Relaxed structures: Hg5S2Te3

Films of Hg5S2Te3 with (100) faces were cut to different thicknesses. Each has the bulk's composition, and bare surfaces. Indices refer to the conventional cell of the ordered crystal (I-4m2). On the cubic axes of the simpler crystal in which S and Te aren't told apart, (100) is of the type {110}. The in-plane lattice was held at the bulk's, and all atoms relaxed.

Hg5S2Te3 (I-4m2), relaxed in LDA (CP2K):
{"group": "I-4m2", "cell": {"a": 4.413, "c": 30.855}, "sites": [["Hg", "2b", 0, 0, 0.5], ["Hg", "4e", 0, 0, 0.1096], ["Hg", "4e", 0, 0, 0.3045], ["S", "4f", 0, 0.5, 0.6525], ["Te", "2c", 0, 0.5, 0.25], ["Te", "4f", 0, 0.5, 0.0548]]}

The (100) surface of Hg5S2Te3 (I-4m2), 4.4 Å film, relaxed in r2SCAN (our DFT code):
20
Lattice="4.488 0 0 0 31.298 0 0 0 15.2209" pbc="T T F"
Te 0 7.63 5.58
Te 0 1.162 5.918
Te 0 14.067 5.861
Hg 2.244 6.399 6.659
Hg 2.244 12.722 6.798
S 0 20.115 7.03
S 0 26.325 7.04
Hg 2.244 0.137 7.217
Hg 0 9.721 7.383
Hg 0 3.44 7.478
Hg 2.244 19.089 7.743
Hg 2.244 25.37 7.838
Hg 0 15.786 8.004
S 2.244 4.466 8.191
S 2.244 10.676 8.181
Hg 0 28.371 8.423
Hg 0 22.048 8.562
Te 2.244 16.811 9.302
Te 2.244 29.716 9.36
Te 2.244 23.279 9.641

The (100) surface of Hg5S2Te3 (I-4m2), 4.4 Å film, relaxed in PBEsol (our DFT code):
20
Lattice="4.4418 0 0 0 31.0659 0 0 0 15.2209" pbc="T T F"
Te 0 7.577 5.592
Te 0 1.155 5.931
Te 0 13.964 5.871
Hg 2.221 6.346 6.658
Hg 2.221 12.622 6.798
S 0 19.969 7.031
S 0 26.131 7.039
Hg 2.221 0.13 7.216
Hg 0 9.652 7.388
Hg 0 3.418 7.482
Hg 2.221 18.951 7.739
Hg 2.221 25.185 7.833
Hg 0 15.662 8.005
S 2.221 4.436 8.19
S 2.221 10.599 8.182
Hg 0 28.154 8.422
Hg 0 21.879 8.562
Te 2.221 16.688 9.29
Te 2.221 29.497 9.35
Te 2.221 23.11 9.629

The (100) surface of Hg5S2Te3 (I-4m2), 4.4 Å film, relaxed in LDA (CP2K):
20
Lattice="4.4131 0 0 0 30.854 0 0 0 15.2209" pbc="T T F"
Te 0 7.525 5.576
Te 0 1.141 5.919
Te 0 13.875 5.859
Hg 2.207 6.298 6.658
Hg 2.207 12.533 6.802
S 0 19.831 7.03
S 0 25.95 7.039
Hg 2.207 0.132 7.22
Hg 0 9.592 7.377
Hg 0 3.399 7.475
Hg 2.207 18.826 7.746
Hg 2.207 25.019 7.844
Hg 0 15.559 8.001
S 2.207 4.404 8.191
S 2.207 10.523 8.182
Hg 0 27.96 8.419
Hg 0 21.725 8.562
Te 2.207 16.568 9.302
Te 2.207 29.302 9.361
Te 2.207 22.952 9.645

The (100) surface of Hg5S2Te3 (I-4m2), 6.7 Å film, relaxed in r2SCAN (our DFT code) (doubtful: the cell's symmetry or starting geometry may have kept it from a lower structure):
30
Lattice="4.488 0 0 0 31.298 0 0 0 17.4419" pbc="T T F"
Te 0 1.927 6.165
Te 0 7.814 6.179
Te 0 13.776 6.221
S 0 20.252 6.498
S 0 26.61 6.495
Hg 2.244 0.492 6.913
Hg 2.244 6.429 6.999
Hg 2.244 12.382 7.023
Hg 2.244 19.149 6.964
Hg 2.244 25.508 6.952
Hg 0 3.089 8.721
S 2.244 4.591 8.721
Hg 0 9.024 8.721
S 2.244 10.523 8.721
Hg 0 15.113 8.721
Te 2.244 16.946 8.721
Hg 0 21.526 8.721
Te 2.244 23.313 8.721
Hg 0 27.876 8.721
Te 2.244 29.669 8.721
Hg 2.244 6.429 10.443
Hg 2.244 12.382 10.419
Hg 2.244 0.492 10.529
Hg 2.244 19.149 10.478
Hg 2.244 25.508 10.49
S 0 20.252 10.944
S 0 26.61 10.947
Te 0 13.776 11.221
Te 0 1.927 11.277
Te 0 7.814 11.263

The (100) surface of Hg5S2Te3 (I-4m2), 6.7 Å film, relaxed in PBEsol (our DFT code) (doubtful: the cell's symmetry or starting geometry may have kept it from a lower structure):
30
Lattice="4.4418 0 0 0 31.0659 0 0 0 17.4419" pbc="T T F"
Te 0 1.895 6.189
Te 0 7.755 6.207
Te 0 13.692 6.246
S 0 20.112 6.513
S 0 26.407 6.509
Hg 2.221 0.467 6.935
Hg 2.221 6.376 7.028
Hg 2.221 12.303 7.049
Hg 2.221 19.016 6.984
Hg 2.221 25.314 6.971
Hg 0 3.069 8.721
S 2.221 4.538 8.721
Hg 0 8.98 8.721
S 2.221 10.446 8.721
Hg 0 15.027 8.721
Te 2.221 16.824 8.721
Hg 0 21.374 8.721
Te 2.221 23.133 8.721
Hg 0 27.662 8.721
Te 2.221 29.425 8.721
Hg 2.221 6.376 10.414
Hg 2.221 12.303 10.393
Hg 2.221 0.467 10.507
Hg 2.221 19.016 10.458
Hg 2.221 25.314 10.47
S 0 20.112 10.929
S 0 26.407 10.933
Te 0 7.755 11.235
Te 0 13.692 11.195
Te 0 1.895 11.253

The (100) surface of Hg5S2Te3 (I-4m2), 6.7 Å film, relaxed in LDA (CP2K) (doubtful: the cell's symmetry or starting geometry may have kept it from a lower structure):
30
Lattice="4.4131 0 0 0 30.854 0 0 0 17.4419" pbc="T T F"
Te 0 1.906 6.192
Te 0 7.709 6.208
Te 0 13.59 6.252
S 0 19.982 6.518
S 0 26.24 6.514
Hg 2.207 0.478 6.954
Hg 2.207 6.329 7.047
Hg 2.207 18.89 7.003
Hg 2.207 25.15 6.991
Hg 2.207 12.2 7.072
Hg 0 3.062 8.721
S 2.207 4.496 8.721
Hg 0 8.914 8.721
S 2.207 10.345 8.721
Hg 0 14.913 8.721
Te 2.207 16.698 8.721
Hg 0 21.213 8.721
Te 2.207 22.969 8.721
Hg 0 27.462 8.721
Te 2.207 29.222 8.721
Hg 2.207 6.329 10.395
Hg 2.207 12.2 10.37
Hg 2.207 18.89 10.439
Hg 2.207 0.478 10.488
Hg 2.207 25.15 10.451
S 0 19.982 10.924
S 0 26.24 10.928
Te 0 7.709 11.234
Te 0 13.59 11.189
Te 0 1.906 11.25

The (100) surface of Hg5S2Te3 (I-4m2), 8.9 Å film, relaxed in r2SCAN (our DFT code):
40
Lattice="4.488 0 0 0 31.298 0 0 0 19.6628" pbc="T T F"
S 0 20.157 5.833
Te 0 13.275 6.052
S 0 26.752 6.182
Hg 2.244 19.156 6.522
Te 0 1.991 6.591
Te 0 7.529 6.718
Hg 2.244 25.678 6.734
Hg 2.244 12.237 7.346
Hg 2.244 0.578 7.458
Hg 0 15.469 7.702
Hg 0 21.856 7.656
Hg 2.244 6.344 7.86
Hg 0 28.237 8.184
Te 2.244 17.043 8.324
Te 2.244 23.388 8.303
Hg 0 9.378 8.786
Hg 0 3.379 8.987
Te 2.244 29.649 9.074
S 2.244 10.657 9.255
S 2.244 4.58 9.623
S 0 20.229 10.04
S 0 26.306 10.408
Te 0 14 10.588
Hg 2.244 19.028 10.676
Hg 2.244 25.027 10.876
Te 0 1.394 11.338
Te 0 7.739 11.359
Hg 2.244 12.588 11.479
Hg 0 21.993 11.802
Hg 2.244 6.207 12.007
Hg 2.244 31.118 11.96
Hg 0 16.227 12.205
Hg 0 27.886 12.317
Hg 0 10.029 12.929
Te 2.244 23.178 12.945
Hg 0 3.507 13.141
Te 2.244 17.64 13.072
S 2.244 11.103 13.481
Te 2.244 28.924 13.611
S 2.244 4.508 13.83

The (100) surface of Hg5S2Te3 (I-4m2), 8.9 Å film, relaxed in PBEsol (our DFT code):
40
Lattice="4.4418 0 0 0 31.0659 0 0 0 19.6628" pbc="T T F"
S 0 20.105 5.911
Te 0 13.254 6.104
S 0 26.617 6.268
Hg 2.221 19.088 6.517
Te 0 2.003 6.595
Te 0 7.507 6.718
Hg 2.221 25.536 6.74
Hg 2.221 12.162 7.327
Hg 2.221 0.58 7.406
Hg 2.221 6.288 7.807
Hg 0 15.291 7.946
Hg 0 21.607 7.915
Te 2.221 16.962 8.293
Te 2.221 23.245 8.293
Hg 0 27.898 8.417
Hg 0 9.212 8.894
Hg 0 3.211 9.081
Te 2.221 29.463 9.056
S 2.221 10.57 9.211
S 2.221 4.528 9.549
S 0 20.061 10.113
S 0 26.103 10.452
Te 0 13.93 10.606
Hg 2.221 18.744 10.582
Hg 2.221 24.745 10.769
Hg 2.221 12.365 11.246
Te 0 1.429 11.369
Te 0 7.712 11.369
Hg 2.221 6.074 11.747
Hg 2.221 30.824 11.717
Hg 0 21.82 11.856
Hg 0 16.113 12.256
Hg 0 27.695 12.336
Hg 0 10.003 12.922
Te 2.221 23.04 12.944
Hg 0 3.555 13.146
Te 2.221 17.536 13.068
S 2.221 11.084 13.395
Te 2.221 28.786 13.559
S 2.221 4.572 13.752

The (100) surface of Hg5S2Te3 (I-4m2), 8.9 Å film, relaxed in LDA (CP2K):
40
Lattice="4.4131 0 0 0 30.854 0 0 0 19.6628" pbc="T T F"
S 0 19.969 5.876
Te 0 13.129 6.138
S 0 26.478 6.249
Hg 2.207 18.958 6.489
Te 0 2.07 6.638
Hg 2.207 25.395 6.718
Te 0 7.464 6.772
Hg 2.207 0.633 7.431
Hg 2.207 12.045 7.371
Hg 2.207 6.243 7.869
Hg 0 21.43 7.895
Hg 0 15.141 8.008
Te 2.207 23.086 8.229
Te 2.207 16.834 8.257
Hg 0 27.683 8.428
Hg 0 9.124 8.978
Te 2.207 29.273 9.03
Hg 0 3.184 9.167
S 2.207 10.477 9.262
S 2.207 4.496 9.606
S 0 19.924 10.057
S 0 25.904 10.401
Hg 2.207 18.611 10.496
Te 0 13.846 10.633
Hg 2.207 24.551 10.685
Hg 2.207 12.256 11.235
Te 0 1.407 11.406
Te 0 7.659 11.434
Hg 2.207 30.568 11.655
Hg 2.207 6.003 11.768
Hg 0 21.67 11.794
Hg 0 16.06 12.232
Hg 0 27.472 12.292
Hg 0 9.968 12.944
Te 2.207 22.891 12.891
Te 2.207 17.497 13.025
Hg 0 3.531 13.174
S 2.207 11.051 13.414
Te 2.207 28.556 13.525
S 2.207 4.542 13.786
